Relaxed structures: YCd15Se16

A second Y atom was put on Cd sites at different distances from the first, in Y-doped CdSe. All runs used one cell of 32 atoms, in which the atoms and the lattice relaxed.

YCd15Se16 (Im-3m), relaxed in r2SCAN:
{"group": "Im-3m", "cell": {"a": 11.414}, "sites": [["Cd", "6b", 0, 0, 0.5], ["Cd", "24h", 0, 0.2519, 0.2519], ["Se", "8c", 0.25, 0.25, 0.25], ["Se", "12d", 0, 0.25, 0.5], ["Se", "12e", 0, 0, 0.251], ["Y", "2a", 0, 0, 0]]}

YCd15Se16 (Im-3m), relaxed in PBEsol:
{"group": "Im-3m", "cell": {"a": 11.295}, "sites": [["Cd", "6b", 0, 0, 0.5], ["Cd", "24h", 0, 0.2517, 0.2517], ["Se", "8c", 0.25, 0.25, 0.25], ["Se", "12d", 0, 0.25, 0.5], ["Se", "12e", 0, 0, 0.2518], ["Y", "2a", 0, 0, 0]]}

YCd15Se16 (Im-3m), relaxed in r2SCAN+SOC:
{"group": "Im-3m", "cell": {"a": 11.413}, "sites": [["Cd", "6b", 0, 0, 0.5], ["Cd", "24h", 0, 0.2519, 0.2519], ["Se", "8c", 0.25, 0.25, 0.25], ["Se", "12d", 0, 0.25, 0.5], ["Se", "12e", 0, 0, 0.251], ["Y", "2a", 0, 0, 0]]}

YCd7Se8 (Fmm2), close pair, relaxed in r2SCAN:
{"group": "Fmm2", "cell": {"a": 11.477, "b": 16.221, "c": 16.21}, "sites": [["Cd", "4a", 0, 0, 0.2517], ["Cd", "4a", 0, 0, 0.4983], ["Cd", "8c", 0, 0.2482, 0.4993], ["Cd", "8c", 0, 0.2482, 0.2507], ["Cd", "16e", 0.2466, 0.1266, 0.375], ["Cd", "16e", 0.25, 0.1271, 0.625], ["Se", "8b", 0.25, 0.25, 0.2503], ["Se", "8b", 0.25, 0.25, 0.4996], ["Se", "8c", 0, 0.1229, 0.875], ["Se", "8c", 0, 0.1249, 0.375], ["Se", "8c", 0, 0.1257, 0.6251], ["Se", "8c", 0, 0.1258, 0.1249], ["Se", "8d", 0.2498, 0, 0.2498], ["Se", "8d", 0.2498, 0, 0.5004], ["Y", "4a", 0, 0, 0.0029], ["Y", "4a", 0, 0, 0.7471]]}

YCd7Se8 (Fmm2), close pair, relaxed in PBEsol:
{"group": "Fmm2", "cell": {"a": 11.355, "b": 16.045, "c": 16.035}, "sites": [["Cd", "4a", 0, 0, 0.2512], ["Cd", "4a", 0, 0, 0.4988], ["Cd", "8c", 0, 0.2485, 0.251], ["Cd", "8c", 0, 0.2485, 0.499], ["Cd", "16e", 0.2469, 0.1263, 0.375], ["Cd", "16e", 0.25, 0.127, 0.625], ["Se", "8b", 0.25, 0.25, 0.2503], ["Se", "8b", 0.25, 0.25, 0.4996], ["Se", "8c", 0, 0.1232, 0.875], ["Se", "8c", 0, 0.1248, 0.375], ["Se", "8c", 0, 0.1264, 0.6246], ["Se", "8c", 0, 0.1264, 0.1254], ["Se", "8d", 0.249, 0, 0.5003], ["Se", "8d", 0.249, 0, 0.2497], ["Y", "4a", 0, 0, 0.0033], ["Y", "4a", 0, 0, 0.7467]]}

YCd7Se8 (P4/mmm), far pair, relaxed in r2SCAN:
{"group": "P4/mmm", "cell": {"a": 8.118, "c": 5.722}, "sites": [["Cd", "1c", 0.5, 0.5, 0], ["Cd", "2f", 0, 0.5, 0], ["Cd", "4k", 0.2541, 0.2541, 0.5], ["Se", "1b", 0, 0, 0.5], ["Se", "1d", 0.5, 0.5, 0.5], ["Se", "2e", 0, 0.5, 0.5], ["Se", "4j", 0.2504, 0.2504, 0], ["Y", "1a", 0, 0, 0]]}

YCd7Se8 (P4/mmm), far pair, relaxed in PBEsol:
{"group": "P4/mmm", "cell": {"a": 8.029, "c": 5.665}, "sites": [["Cd", "1c", 0.5, 0.5, 0], ["Cd", "2f", 0, 0.5, 0], ["Cd", "4k", 0.2536, 0.2536, 0.5], ["Se", "1b", 0, 0, 0.5], ["Se", "1d", 0.5, 0.5, 0.5], ["Se", "2e", 0, 0.5, 0.5], ["Se", "4j", 0.2512, 0.2512, 0], ["Y", "1a", 0, 0, 0]]}

YCd7Se8 (P4/mmm), far pair, relaxed in r2SCAN+SOC:
{"group": "P4/mmm", "cell": {"a": 8.116, "c": 5.721}, "sites": [["Cd", "1c", 0.5, 0.5, 0], ["Cd", "2f", 0, 0.5, 0], ["Cd", "4k", 0.2541, 0.2541, 0.5], ["Se", "1b", 0, 0, 0.5], ["Se", "1d", 0.5, 0.5, 0.5], ["Se", "2e", 0, 0.5, 0.5], ["Se", "4j", 0.2505, 0.2505, 0], ["Y", "1a", 0, 0, 0]]}
